Relaxed structures: VP

In VP, every V atom was replaced by Ti, Cr or Mo. Each began in the structure of VP, and the atoms and the lattice relaxed within its symmetry.

VP (I41md), relaxed in SOGGA11 (VASP):
{"group": "I4_1md", "cell": {"a": 3.216, "c": 10.895}, "sites": [["P", "4a", 0, 0, 0.5823], ["V", "4a", 0, 0, 0.9995]]}

TiP (I41md), spin-polarized, relaxed in r2SCAN (VASP):
{"group": "I4_1md", "cell": {"a": 3.304, "c": 11.475}, "sites": [["P", "4a", 0, 0, 0.5834], ["Ti", "4a", 0, 0, 0.9984]]}

TiP (I41md), spin-polarized, relaxed in PBEsol (VASP):
{"group": "I4_1md", "cell": {"a": 3.265, "c": 11.316}, "sites": [["P", "4a", 0, 0, 0.5839], ["Ti", "4a", 0, 0, 0.9979]]}

TiP (I41md), spin-polarized, relaxed in SOGGA11 (VASP):
{"group": "I4_1md", "cell": {"a": 3.34, "c": 11.679}, "sites": [["P", "4a", 0, 0, 0.5842], ["Ti", "4a", 0, 0, 0.9976]]}

CrP (I41md), relaxed in SOGGA11 (VASP):
{"group": "I4_1md", "cell": {"a": 3.095, "c": 10.872}, "sites": [["Cr", "4a", 0, 0, 0.999], ["P", "4a", 0, 0, 0.5828]]}

MoP (I41md), relaxed in r2SCAN (VASP):
{"group": "I4_1md", "cell": {"a": 3.213, "c": 11.207}, "sites": [["Mo", "4a", 0, 0, 0.9997], ["P", "4a", 0, 0, 0.5821]]}

MoP (I41md), relaxed in SOGGA11 (VASP):
{"group": "I4_1md", "cell": {"a": 3.219, "c": 11.279}, "sites": [["Mo", "4a", 0, 0, 0.9996], ["P", "4a", 0, 0, 0.5822]]}

CrP (I41md), held on the lattice of VP, spin-polarized, relaxed in r2SCAN (VASP):
{"group": "I4_1md", "cell": {"a": 3.155, "c": 10.592}, "sites": [["Cr", "4a", 0, 0, 0.9984], ["P", "4a", 0, 0, 0.5834]]}

CrP (I41md), held on the lattice of VP, spin-polarized, relaxed in SOGGA11 (VASP):
{"group": "I4_1md", "cell": {"a": 3.216, "c": 10.896}, "sites": [["Cr", "4a", 0, 0, 0.9991], ["P", "4a", 0, 0, 0.5827]]}
